Relaxed structures: LiCuGa2S4

In LiCuGa2S4, a fraction x of the Cu atoms was replaced by Ag. Every composition used one cell of 16 atoms with 2 of these sites, and the atoms and the lattice relaxed.

LiCuGa2S4 (Fmm2), relaxed in PBEsol (GPAW):
{"group": "Fmm2", "cell": {"a": 7.445, "b": 7.447, "c": 11.035}, "sites": [["Cu", "4a", 0, 0, 0.75], ["Ga", "8b", 0.25, 0.25, 0.5], ["Li", "4a", 0, 0, 0.25], ["S", "8c", 0, 0.2432, 0.6247], ["S", "8d", 0.2432, 0, 0.8753]]}

LiAgGa2S4 (Fmm2), relaxed in PBEsol (GPAW):
{"group": "Fmm2", "cell": {"a": 7.462, "b": 7.464, "c": 11.774}, "sites": [["Ag", "4a", 0, 0, 0.75], ["Ga", "8b", 0.25, 0.25, 0.5], ["Li", "4a", 0, 0, 0.2499], ["S", "8c", 0, 0.2421, 0.1159], ["S", "8d", 0.242, 0, 0.3842]]}
